Relaxed structures: Au5Sn4

Films of Au5Sn4 were cut with (001), (110) or (101) faces. Each has the bulk's composition, and bare surfaces. The in-plane lattice was held at the bulk's, and all atoms relaxed.

Au5Sn4 (I4/m), relaxed in r2SCAN:
{"group": "I4/m", "cell": {"a": 10.318, "c": 4.072}, "sites": [["Au", "2a", 0, 0, 0], ["Au", "8h", 0.0782, 0.8045, 0.5], ["Sn", "8h", 0.096, 0.2663, 0]]}

The (001) surface of Au5Sn4 (I4/m), 8.1 Å film, relaxed in r2SCAN:
36
Lattice="10.3177 0 0 0 10.3177 0 0 0 19.0787" pbc="T T F"
Au 5.159 5.159 5.793
Sn 3.605 3.111 6.777
Sn 7.206 3.605 6.777
Sn 3.111 6.712 6.777
Sn 6.712 7.206 6.777
Au 1.63 1.282 7.002
Au 9.036 1.63 7.002
Au 1.282 8.688 7.002
Au 8.688 9.036 7.002
Sn 6.624 0.422 7.943
Sn 0.422 3.694 7.943
Sn 9.895 6.624 7.943
Sn 3.694 9.895 7.943
Au 5.485 2.786 8.805
Au 2.786 4.833 8.805
Au 7.532 5.485 8.805
Au 4.833 7.532 8.805
Au 0 0 8.87
Au 5.159 5.159 10.208
Au 2.373 0.326 10.274
Au 9.992 2.373 10.274
Au 0.326 7.945 10.274
Au 7.945 9.992 10.274
Sn 4.736 1.465 11.136
Sn 8.853 4.736 11.136
Sn 1.465 5.581 11.136
Sn 5.581 8.853 11.136
Au 6.44 3.529 12.077
Au 3.529 3.877 12.077
Au 6.788 6.44 12.077
Au 3.877 6.788 12.077
Sn 8.27 1.554 12.301
Sn 1.554 2.047 12.301
Sn 8.764 8.27 12.301
Sn 2.047 8.764 12.301
Au 0 0 13.286

The (110) surface of Au5Sn4 (I4/m), 14.4 Å film, relaxed in PBEsol:
18
Lattice="7.4989 0 0 -1.095 3.9017 0 0 0 25.5015" pbc="T T F"
Sn 0.002 2.105 6.4
Au 5.23 3.572 7.338
Sn 4.073 1.143 7.765
Au 1.509 0.424 8.151
Au 6.604 1.853 9.207
Sn 1.67 2.573 10.15
Au 4.224 3.29 10.19
Au 0.533 0.15 11.093
Sn 5.541 1.555 11.893
Sn 1.41 0.396 13.608
Au 6.418 1.801 14.408
Au 1.632 2.563 15.311
Sn 4.186 3.279 15.351
Au 0.347 0.097 16.294
Au 5.442 1.527 17.35
Sn 2.878 0.808 17.737
Au 0.627 2.28 18.163
Sn 5.855 3.748 19.102

The (101) surface of Au5Sn4 (I4/m), 11.3 Å film, relaxed in PBEsol:
27
Lattice="7.4989 0 0 -0.5475 7.4789 0 0 0 23.7204" pbc="T T F"
Sn 4.492 2.697 7.069
Au 0.465 6.744 7.692
Au 6.031 0.451 7.806
Au 5.536 5.145 7.806
Sn 1.534 1.902 8.057
Sn 3.108 6.372 8.197
Au 6.64 2.952 9.05
Au 3.912 1.375 9.518
Sn -0.388 5.658 10.074
Sn 3.766 4.093 10.362
Au 0.207 0.944 10.637
Au 4.601 6.738 10.907
Sn 0.509 3.479 11.842
Sn 2.61 0.592 11.878
Au 5.309 2.036 11.86
Au 5.469 4.812 12.813
Au 2.912 3.127 13.083
Sn 6.304 7.457 13.358
Sn 2.959 5.892 13.646
Au 6.706 2.696 14.202
Au 3.977 1.119 14.671
Sn 6.962 5.178 15.523
Sn 1.585 2.169 15.664
Au 4.587 3.62 15.915
Au 4.534 6.405 15.914
Au 2.106 4.806 16.028
Sn 6.125 1.374 16.651
